Relaxed structures: Sr3Ti2SnO9

In Sr3Ti2SnO9, every Sn atom was replaced by Zr or Pb. Each began in the structure of Sr3Ti2SnO9, and the atoms and the lattice relaxed within its symmetry.

Sr3Ti2SnO9 (P-3m1), relaxed in CAM-B3LYP:
{"group": "P-3m1", "cell": {"a": 5.585, "c": 6.849}, "sites": [["O", "3e", 0, 0.5, 0], ["O", "6i", 0.1703, 0.3405, 0.3271], ["Sn", "1b", 0, 0, 0.5], ["Sr", "1a", 0, 0, 0], ["Sr", "2d", "1/3", "2/3", 0.6726], ["Ti", "2d", "1/3", "2/3", 0.1637]]}

Sr3Ti2ZrO9 (P-3m1), relaxed in r2SCAN:
{"group": "P-3m1", "cell": {"a": 5.631, "c": 6.919}, "sites": [["O", "3e", 0, 0.5, 0], ["O", "6i", 0.1716, 0.3431, 0.3249], ["Sr", "1a", 0, 0, 0], ["Sr", "2d", "1/3", "2/3", 0.6763], ["Ti", "2d", "1/3", "2/3", 0.1617], ["Zr", "1b", 0, 0, 0.5]]}

Sr3Ti2ZrO9 (P-3m1), relaxed in r2SCAN+rVV10:
{"group": "P-3m1", "cell": {"a": 5.617, "c": 6.9}, "sites": [["O", "3e", 0, 0.5, 0], ["O", "6i", 0.1716, 0.3433, 0.325], ["Sr", "1a", 0, 0, 0], ["Sr", "2d", "1/3", "2/3", 0.6754], ["Ti", "2d", "1/3", "2/3", 0.1613], ["Zr", "1b", 0, 0, 0.5]]}

Sr3Ti2ZrO9 (P-3m1), relaxed in CAM-B3LYP:
{"group": "P-3m1", "cell": {"a": 5.621, "c": 6.909}, "sites": [["O", "3e", 0, 0.5, 0], ["O", "6i", 0.1717, 0.3434, 0.3247], ["Sr", "1a", 0, 0, 0], ["Sr", "2d", "1/3", "2/3", 0.6776], ["Ti", "2d", "1/3", "2/3", 0.1622], ["Zr", "1b", 0, 0, 0.5]]}

Sr3Ti2PbO9 (P-3m1), unstable to distortion according to a learned potential, relaxed in r2SCAN+rVV10:
{"group": "P-3m1", "cell": {"a": 5.644, "c": 6.957}, "sites": [["O", "3e", 0, 0.5, 0], ["O", "6i", 0.1732, 0.3465, 0.3203], ["Pb", "1b", 0, 0, 0.5], ["Sr", "1a", 0, 0, 0], ["Sr", "2d", "1/3", "2/3", 0.6759], ["Ti", "2d", "1/3", "2/3", 0.1586]]}

Sr3Ti2PbO9 (P-3m1), unstable to distortion according to a learned potential, relaxed in HSE06:
{"group": "P-3m1", "cell": {"a": 5.639, "c": 6.96}, "sites": [["O", "3e", 0, 0.5, 0], ["O", "6i", 0.173, 0.3459, 0.3202], ["Pb", "1b", 0, 0, 0.5], ["Sr", "1a", 0, 0, 0], ["Sr", "2d", "1/3", "2/3", 0.6796], ["Ti", "2d", "1/3", "2/3", 0.1599]]}

Sr3Ti2PbO9 (P-3m1), unstable to distortion according to a learned potential, relaxed in CAM-B3LYP:
{"group": "P-3m1", "cell": {"a": 5.643, "c": 6.962}, "sites": [["O", "3e", 0, 0.5, 0], ["O", "6i", 0.173, 0.3459, 0.3204], ["Pb", "1b", 0, 0, 0.5], ["Sr", "1a", 0, 0, 0], ["Sr", "2d", "1/3", "2/3", 0.6795], ["Ti", "2d", "1/3", "2/3", 0.1603]]}
